Relaxed structures: HfNbAu

Films of HfNbAu with (100) faces were cut to different thicknesses. Each has the bulk's composition, and bare surfaces. The in-plane lattice was held at the bulk's, and all atoms relaxed.

HfNbAu (P4/nmm), relaxed in PBEsol (VASP):
{"group": "P4/nmm", "origin": 2, "cell": {"a": 3.415, "c": 9.409}, "sites": [["Au", "2c", 0.25, 0.25, 0.0845], ["Hf", "2c", 0.25, 0.25, 0.7606], ["Nb", "2c", 0.25, 0.25, 0.4237]]}

The (100) surface of HfNbAu (P4/nmm), 3.4 Å film, relaxed in r2SCAN (VASP):
6
Lattice="3.4524 0 0 0 9.4577 0 0 0 14.7074" pbc="T T F"
Hf 0 6.851 6.365
Nb 0 4.024 6.626
Au 0 1.046 6.949
Au 1.726 8.411 7.758
Nb 1.726 5.434 8.081
Hf 1.726 2.606 8.342

The (100) surface of HfNbAu (P4/nmm), 3.4 Å film, relaxed in PBEsol (VASP):
6
Lattice="3.4154 0 0 0 9.4091 0 0 0 14.7074" pbc="T T F"
Hf 0 6.74 6.252
Nb 0 3.959 6.669
Au 0 1.064 7.081
Au 1.708 8.345 7.626
Nb 1.708 5.451 8.039
Hf 1.708 2.669 8.456

The (100) surface of HfNbAu (P4/nmm), 5.1 Å film, relaxed in r2SCAN (VASP):
9
Lattice="3.4524 0 0 0 9.4577 0 0 0 16.4148" pbc="T T F"
Au 0 0.848 6.482
Hf 0 7.149 6.626
Nb 0 3.973 6.784
Hf 1.726 2.169 8.207
Nb 1.726 5.547 8.207
Au 1.726 8.71 8.207
Nb 0 3.973 9.631
Hf 0 7.149 9.789
Au 0 0.848 9.933

The (100) surface of HfNbAu (P4/nmm), 5.1 Å film, relaxed in PBEsol (VASP):
9
Lattice="3.4154 0 0 0 9.4091 0 0 0 16.4148" pbc="T T F"
Au 0 0.828 6.508
Hf 0 7.109 6.626
Nb 0 3.957 6.782
Hf 1.708 2.182 8.207
Nb 1.708 5.52 8.207
Au 1.708 8.668 8.207
Nb 0 3.957 9.633
Hf 0 7.109 9.789
Au 0 0.828 9.907

The (100) surface of HfNbAu (P4/nmm), 6.8 Å film, relaxed in r2SCAN (VASP):
12
Lattice="3.4524 0 0 0 9.4577 0 0 0 18.1221" pbc="T T F"
Au 0 0.911 6.482
Hf 0 7.088 6.594
Nb 0 4.016 6.664
Au 1.726 8.67 8.068
Hf 1.726 2.194 8.192
Nb 1.726 5.477 8.203
Nb 0 3.981 9.92
Hf 0 7.264 9.93
Au 0 0.788 10.054
Hf 1.726 2.37 11.528
Nb 1.726 5.442 11.459
Au 1.726 8.547 11.64

The (100) surface of HfNbAu (P4/nmm), 6.8 Å film, relaxed in PBEsol (VASP):
12
Lattice="3.4154 0 0 0 9.4091 0 0 0 18.1221" pbc="T T F"
Au 0 0.88 6.499
Hf 0 7.04 6.606
Nb 0 3.99 6.688
Au 1.708 8.632 8.088
Hf 1.708 2.186 8.199
Nb 1.708 5.446 8.213
Nb 0 3.963 9.909
Hf 0 7.224 9.923
Au 0 0.777 10.034
Nb 1.708 5.419 11.435
Hf 1.708 2.369 11.516
Au 1.708 8.529 11.623

The (100) surface of HfNbAu (P4/nmm), 8.5 Å film, relaxed in r2SCAN (VASP):
15
Lattice="3.4524 0 0 0 9.4577 0 0 0 19.8295" pbc="T T F"
Au 0 0.933 6.458
Hf 0 7.073 6.606
Nb 0 4.021 6.744
Au 1.726 8.675 8.052
Hf 1.726 2.207 8.178
Nb 1.726 5.483 8.201
Au 0 0.753 9.915
Nb 0 3.923 9.915
Hf 0 7.278 9.915
Nb 1.726 5.483 11.629
Hf 1.726 2.207 11.652
Au 1.726 8.675 11.777
Nb 0 4.021 13.086
Hf 0 7.073 13.224
Au 0 0.933 13.371

The (100) surface of HfNbAu (P4/nmm), 8.5 Å film, relaxed in PBEsol (VASP):
15
Lattice="3.4154 0 0 0 9.4091 0 0 0 19.8295" pbc="T T F"
Au 0 0.897 6.489
Hf 0 7.033 6.621
Nb 0 4.002 6.769
Au 1.708 8.64 8.079
Hf 1.708 2.204 8.186
Nb 1.708 5.459 8.218
Au 0 0.753 9.915
Nb 0 3.922 9.915
Hf 0 7.242 9.915
Hf 1.708 2.204 11.644
Nb 1.708 5.459 11.611
Au 1.708 8.64 11.751
Nb 0 4.002 13.06
Hf 0 7.033 13.209
Au 0 0.897 13.341
